Relaxed structures: Al3P2As

The outermost plane of As on both faces of a (100) film of Al3P2As was replaced by N or Sb. The film has 24 atoms in its cell. They relaxed, at the in-plane lattice that an earlier step gave it.

A (100) film of Al3P2As, about 8 Å thick ({110} on the underlying cubic axes), relaxed in PBEsol (Quantum ESPRESSO):
24
Lattice="11.76 0 0 0 5.5403 0 0 0 18.8791" pbc="T T F"
As 0 4.169 6.201
P 3.913 4.16 6.336
P 7.847 4.16 6.336
Al 1.993 3.032 7.011
Al 9.767 3.032 7.011
Al 5.88 3.104 6.995
Al 0 5.445 8.308
Al 3.873 5.362 8.357
Al 7.887 5.362 8.357
P 1.965 1.243 8.514
As 5.88 1.24 8.526
P 9.795 1.243 8.514
As 0 4.01 10.353
P 3.915 4.013 10.365
P 7.845 4.013 10.365
Al 2.007 2.592 10.522
Al 9.753 2.592 10.522
Al 5.88 2.674 10.571
Al 0 0.334 11.884
Al 3.887 0.262 11.868
Al 7.873 0.262 11.868
P 1.967 1.39 12.543
P 9.793 1.39 12.543
As 5.88 1.398 12.678

A (100) film of Al3P2As, about 8 Å thick ({110} on the underlying cubic axes), with N for the outermost As, relaxed in PBEsol (Quantum ESPRESSO):
24
Lattice="11.76 0 0 0 5.5403 0 0 0 19.4969" pbc="T T F"
P 3.724 4.143 6.66
P 8.036 4.143 6.66
Al 5.88 3.182 7.185
Al 1.689 3.159 7.488
Al 10.071 3.159 7.488
N 0 3.916 7.51
As 5.88 1.248 8.612
Al 3.849 5.396 8.629
Al 7.911 5.396 8.629
Al 0 5.326 8.748
P 1.902 1.242 8.837
P 9.858 1.242 8.837
Al 5.88 2.556 10.749
P 3.978 4.012 10.66
P 7.782 4.012 10.66
Al 2.031 2.625 10.868
Al 9.729 2.625 10.868
As 0 4.018 10.885
Al 4.191 0.389 12.009
Al 7.569 0.389 12.009
N 5.88 1.146 11.986
Al 0 0.412 12.312
P 2.156 1.373 12.837
P 9.604 1.373 12.837

A (100) film of Al3P2As, about 8 Å thick ({110} on the underlying cubic axes), with Sb for the outermost As, relaxed in PBEsol (Quantum ESPRESSO):
24
Lattice="11.76 0 0 0 5.5403 0 0 0 19.4969" pbc="T T F"
Sb 0 4.194 6.198
P 3.966 4.176 6.66
P 7.794 4.176 6.66
Al 2.072 2.995 7.264
Al 9.688 2.995 7.264
Al 5.88 3.095 7.371
Al 0 5.473 8.551
Al 3.88 5.359 8.69
Al 7.88 5.359 8.69
P 1.977 1.245 8.808
P 9.783 1.245 8.808
As 5.88 1.242 8.917
As 0 4.012 10.58
P 3.903 4.015 10.689
P 7.857 4.015 10.689
Al 2 2.588 10.807
Al 9.76 2.588 10.807
Al 5.88 2.702 10.946
Al 0 0.325 12.126
Al 3.808 0.225 12.233
Al 7.952 0.225 12.233
P 1.914 1.406 12.837
P 9.846 1.406 12.837
Sb 5.88 1.424 13.299
